Relaxed structures: SiO2

In SiO2, every Si atom was replaced by C, Ti, Ge or Sn. Each began in the structure of SiO2, and the atoms and the lattice relaxed within its symmetry.

SnO2 (P6222), unstable to distortion according to a learned potential, relaxed in PBEsol (GPAW):
{"group": "P6_222", "cell": {"a": 5.968, "c": 6.567}, "sites": [["O", "6j", 0.1974, 0.3948, 0.5], ["Sn", "3c", 0, 0.5, "2/3"]]}
